Relaxed structures: Ba7Ca

In Ba7Ca, one Ca atom in 4 was replaced by Li, La or Hf. All runs used one cell of 32 atoms, in which the atoms and the lattice relaxed.

Ba7Ca (Fm-3m), relaxed in r2SCAN:
{"group": "Fm-3m", "cell": {"a": 12.662}, "sites": [["Ba", "4a", 0, 0, 0], ["Ba", "24d", 0, 0.25, 0.25], ["Ca", "4b", 0, 0, 0.5]]}

Ba7Ca (Fm-3m), relaxed in PBEsol:
{"group": "Fm-3m", "cell": {"a": 12.147}, "sites": [["Ba", "4a", 0, 0, 0], ["Ba", "24d", 0, 0.25, 0.25], ["Ca", "4b", 0, 0, 0.5]]}

Li substituting for Ca in Ba7Ca (Fm-3m), 1 in 4, relaxed in r2SCAN:
{"group": "Pm-3m", "cell": {"a": 12.641}, "sites": [["Ba", "1a", 0, 0, 0], ["Ba", "3c", 0, 0.5, 0.5], ["Ba", "12i", 0, 0.2513, 0.2513], ["Ba", "12j", 0.2519, 0.2519, 0.5], ["Ca", "3d", 0, 0, 0.5], ["Li", "1b", 0.5, 0.5, 0.5]]}

Li substituting for Ca in Ba7Ca (Fm-3m), 1 in 4, relaxed in PBEsol:
{"group": "Pm-3m", "cell": {"a": 12.129}, "sites": [["Ba", "1a", 0, 0, 0], ["Ba", "3c", 0, 0.5, 0.5], ["Ba", "12i", 0, 0.2511, 0.2511], ["Ba", "12j", 0.252, 0.252, 0.5], ["Ca", "3d", 0, 0, 0.5], ["Li", "1b", 0.5, 0.5, 0.5]]}

La substituting for Ca in Ba7Ca (Fm-3m), 1 in 4, relaxed in r2SCAN:
{"group": "Pm-3m", "cell": {"a": 12.609}, "sites": [["Ba", "1a", 0, 0, 0], ["Ba", "3c", 0, 0.5, 0.5], ["Ba", "12i", 0, 0.2503, 0.2503], ["Ba", "12j", 0.2523, 0.2523, 0.5], ["Ca", "3d", 0, 0, 0.5], ["La", "1b", 0.5, 0.5, 0.5]]}

La substituting for Ca in Ba7Ca (Fm-3m), 1 in 4, relaxed in PBEsol:
{"group": "Pm-3m", "cell": {"a": 12.079}, "sites": [["Ba", "1a", 0, 0, 0], ["Ba", "3c", 0, 0.5, 0.5], ["Ba", "12i", 0, 0.2514, 0.2514], ["Ba", "12j", 0.2542, 0.2542, 0.5], ["Ca", "3d", 0, 0, 0.5], ["La", "1b", 0.5, 0.5, 0.5]]}

Hf substituting for Ca in Ba7Ca (Fm-3m), 1 in 4, relaxed in r2SCAN:
{"group": "Pm-3m", "cell": {"a": 12.466}, "sites": [["Ba", "1a", 0, 0, 0], ["Ba", "3c", 0, 0.5, 0.5], ["Ba", "12i", 0, 0.2531, 0.2531], ["Ba", "12j", 0.263, 0.263, 0.5], ["Ca", "3d", 0, 0, 0.5], ["Hf", "1b", 0.5, 0.5, 0.5]]}

Hf substituting for Ca in Ba7Ca (Fm-3m), 1 in 4, relaxed in PBEsol:
{"group": "Pm-3m", "cell": {"a": 11.956}, "sites": [["Ba", "1a", 0, 0, 0], ["Ba", "3c", 0, 0.5, 0.5], ["Ba", "12i", 0, 0.2537, 0.2537], ["Ba", "12j", 0.2626, 0.2626, 0.5], ["Ca", "3d", 0, 0, 0.5], ["Hf", "1b", 0.5, 0.5, 0.5]]}
